Relaxed structures: Ba4Ta2O9

In Ba4Ta2O9, one Ta atom in 4 was replaced by Ge, Ru or Re. All runs used one cell of 30 atoms, in which the atoms and the lattice relaxed.

Ge substituting for Ta in Ba4Ta2O9 (P63/m), 1 in 4, spin-polarized, relaxed in r2SCAN:
30
Lattice="6.0408 0 0 -3.0204 5.2315 0 0 0 16.5259" pbc="T T T"
O 4.242 0.582 1.808
O 1.404 1.267 1.808
O 3.416 3.382 1.808
Ba 0 3.488 2.25
Ta 3.02 1.744 2.661
Ba 0 0 4.173
O 2.749 0.226 4.157
O 4.47 2.268 4.157
O 1.841 2.738 4.157
Ta 3.02 1.744 5.647
Ba 0 3.488 6.142
O 4.247 0.589 6.5
O 1.407 1.259 6.5
O 3.407 3.384 6.5
Ba 0 0 8.325
O -0.227 1.904 10.082
O 1.485 4.082 10.082
O -1.257 4.476 10.082
Ba 3.02 1.744 10.373
Ge 0 3.488 10.971
Ba 0 0 12.325
O 1.198 2.559 12.326
O -1.404 2.915 12.326
O 0.206 4.99 12.326
Ta 0 3.488 13.836
Ba 3.02 1.744 14.261
O -0.386 1.843 14.68
O 1.617 3.976 14.68
O -1.231 4.644 14.68
Ba 0 0 16.524

Ge substituting for Ta in Ba4Ta2O9 (P63/m), 1 in 4, spin-polarized, relaxed in PBEsol:
30
Lattice="5.9976 0 0 -2.9988 5.1941 0 0 0 16.4355" pbc="T T T"
O 4.208 0.551 1.795
O 1.372 1.275 1.795
O 3.417 3.369 1.795
Ba 0 3.463 2.253
Ta 2.999 1.731 2.642
Ba 0 0 4.149
O 2.71 0.217 4.134
O 4.455 2.238 4.134
O 1.831 2.739 4.134
Ta 2.999 1.731 5.618
Ba 0 3.463 6.081
O 4.214 0.557 6.465
O 1.374 1.266 6.465
O 3.408 3.371 6.465
Ba 0 0 8.281
O -0.272 1.872 10.026
O 1.514 4.023 10.026
O -1.242 4.494 10.026
Ba 2.999 1.731 10.336
Ge 0 3.463 10.9
Ba 0 0 12.249
O 1.185 2.51 12.265
O -1.417 2.913 12.265
O 0.232 4.965 12.265
Ta 0 3.463 13.767
Ba 2.999 1.731 14.162
O -0.412 1.821 14.608
O 1.628 3.926 14.608
O -1.215 4.64 14.608
Ba 0 0 16.431

Ru substituting for Ta in Ba4Ta2O9 (P63/m), 1 in 4, spin-polarized, relaxed in r2SCAN:
30
Lattice="6.0592 0 0 -3.0296 5.2474 0 0 0 16.5346" pbc="T T T"
O 4.248 0.58 1.805
O 1.408 1.279 1.805
O 3.433 3.389 1.805
Ba 0 3.498 2.234
Ta 3.03 1.749 2.653
O 2.749 0.232 4.15
O 4.484 2.265 4.15
O 1.856 2.751 4.15
Ba 0 0 4.153
Ta 3.03 1.749 5.64
Ba 0 3.498 6.111
O 4.252 0.585 6.491
O 1.41 1.273 6.491
O 3.427 3.39 6.491
Ba 0 0 8.292
O -0.313 1.895 10.055
O 1.545 4.029 10.055
O -1.232 4.571 10.055
Ba 3.03 1.749 10.427
Ru 0 3.498 10.982
Ba 0 0 12.347
O 1.201 2.503 12.372
O -1.462 2.956 12.372
O 0.261 5.036 12.372
Ta 0 3.498 13.862
Ba 3.03 1.749 14.298
O -0.399 1.861 14.713
O 1.618 3.971 14.713
O -1.219 4.663 14.713
Ba 0 0 16.53

Ru substituting for Ta in Ba4Ta2O9 (P63/m), 1 in 4, spin-polarized, relaxed in PBEsol:
30
Lattice="6.01 0 0 -3.005 5.2048 0 0 0 16.4473" pbc="T T T"
O 4.212 0.55 1.794
O 1.375 1.282 1.794
O 3.427 3.373 1.794
Ba 0 3.47 2.24
Ta 3.005 1.735 2.638
Ba 0 0 4.132
O 2.71 0.22 4.129
O 4.464 2.237 4.129
O 1.841 2.748 4.129
Ta 3.005 1.735 5.614
Ba 0 3.47 6.055
O 4.216 0.554 6.46
O 1.377 1.276 6.46
O 3.422 3.374 6.46
Ba 0 0 8.254
O -0.332 1.871 10.006
O 1.551 3.982 10.006
O -1.219 4.557 10.006
Ba 3.005 1.735 10.389
Ru 0 3.47 10.932
Ba 0 0 12.274
O 1.192 2.461 12.303
O -1.47 2.942 12.303
O 0.278 5.007 12.303
Ta 0 3.47 13.786
Ba 3.005 1.735 14.194
O -0.42 1.835 14.636
O 1.626 3.923 14.636
O -1.205 4.651 14.636
Ba 0 0 16.44

Re substituting for Ta in Ba4Ta2O9 (P63/m), 1 in 4, spin-polarized, relaxed in r2SCAN:
30
Lattice="6.0731 0 0 -3.0366 5.2595 0 0 0 16.5042" pbc="T T T"
O 4.249 0.577 1.792
O 1.412 1.291 1.792
O 3.449 3.391 1.792
Ba 0 3.506 2.225
Ta 3.037 1.753 2.641
Ba 0 0 4.146
O 2.748 0.236 4.136
O 4.495 2.262 4.136
O 1.867 2.761 4.136
Ta 3.037 1.753 5.628
Ba 0 3.506 6.092
O 4.254 0.582 6.476
O 1.413 1.285 6.476
O 3.442 3.393 6.476
Ba 0 0 8.281
O -0.309 1.891 10.058
O 1.553 4.047 10.058
O -1.245 4.581 10.058
Ba 3.037 1.753 10.395
Re 0 3.506 10.981
Ba 0 0 12.332
O 1.221 2.496 12.347
O -1.485 2.954 12.347
O 0.264 5.069 12.347
Ta 0 3.506 13.834
Ba 3.037 1.753 14.281
O -0.39 1.868 14.684
O 1.613 3.988 14.684
O -1.224 4.663 14.684
Ba 0 0 16.501

Re substituting for Ta in Ba4Ta2O9 (P63/m), 1 in 4, spin-polarized, relaxed in PBEsol:
30
Lattice="6.0243 0 0 -3.0122 5.2172 0 0 0 16.4142" pbc="T T T"
O 4.214 0.547 1.78
O 1.379 1.294 1.78
O 3.443 3.376 1.78
Ba 0 3.478 2.233
Ta 3.012 1.739 2.626
Ba 0 0 4.125
O 2.709 0.225 4.115
O 4.475 2.234 4.115
O 1.852 2.758 4.115
Ta 3.012 1.739 5.602
Ba 0 3.478 6.037
O 4.219 0.552 6.446
O 1.38 1.288 6.446
O 3.437 3.378 6.446
Ba 0 0 8.24
O -0.319 1.87 10.005
O 1.552 4.006 10.005
O -1.233 4.558 10.005
Ba 3.012 1.739 10.354
Re 0 3.478 10.931
Ba 0 0 12.27
O 1.218 2.454 12.273
O -1.496 2.936 12.273
O 0.278 5.045 12.273
Ta 0 3.478 13.751
Ba 3.012 1.739 14.181
O -0.408 1.841 14.601
O 1.621 3.944 14.601
O -1.214 4.65 14.601
Ba 0 0 16.409
